Crystal record: Zn2Ta3NbN8 (R-3m)

This crystal was derived from ZnTa2N4 (Fd-3m) by replacing 25% of the Ta by Nb in an ordered pattern.

We optimised the atoms and lattice with plane-wave PBEsol in VASP, keeping the symmetry. We then ran G0W0@r2SCAN (VASP) on the result.

Computing times, on virtual CPUs of a shared Intel Xeon server
Method | k-points | One run
PBEsol (VASP) | 5×5×5 | not given
r2SCAN (GPAW) | 5×5×5 | 19 min on 8 CPUs
mBEEF (VASP) | 5×5×5 | not given
HSE06 (Quantum ESPRESSO) | 3×3×3 | not given
G0W0@r2SCAN (VASP) | 3×3×3 | not given
QSGW (VASP) | 2×2×2 | not given
One run is the wall time to compute the 14-atom cell from scratch, at fixed geometry with those k-points, plus any analysis of its bands, orbitals and charges, which differs between methods.

A machine-learned potential finds that this structure, once disturbed, distorts and gains at least 9 meV per atom. The G0W0@r2SCAN gap is rough, as its basis and k-mesh aren't fully converged.

The crystal is trigonal (R-3m). Its primitive cell in fractional coordinates:
a, b, c = 6.149, 6.149, 6.149 Å; α, β, γ = 60.01°, 60.01°, 60.01°
N 0.8853 0.8853 0.8853
N 0.3647 0.3647 0.3647
N 0.906 0.3649 0.3649
N 0.344 0.8851 0.8851
N 0.8851 0.8851 0.344
N 0.3649 0.3649 0.906
N 0.3649 0.906 0.3649
N 0.8851 0.344 0.8851
Zn 0.7501 0.7501 0.7501
Zn 0.4999 0.4999 0.4999
Nb 0.125 0.125 0.125
Ta 0.625 0.125 0.125
Ta 0.125 0.125 0.625
Ta 0.125 0.625 0.125

Band gap (eV): PBEsol gives 0.10, G0W0@r2SCAN gives 0.69
Formation energy (eV/atom): PBEsol gives −0.884
Volume per atom (Å³): PBEsol gives 11.75
Bulk modulus (GPa): PBEsol gives 220

The PBEsol gap is so narrow that the bands may be crossed or inverted. QSGW tends to overestimate gaps. The self-consistent QSGW in the program VASP gives a band gap of 0.97 eV. Local-orbital LDA in the program SIESTA disagrees on the formation energy, giving −1.364 eV/atom.

At 0 K, PBEsol finds it unstable, with imaginary vibration at the zone centre (down to 226i cm⁻¹).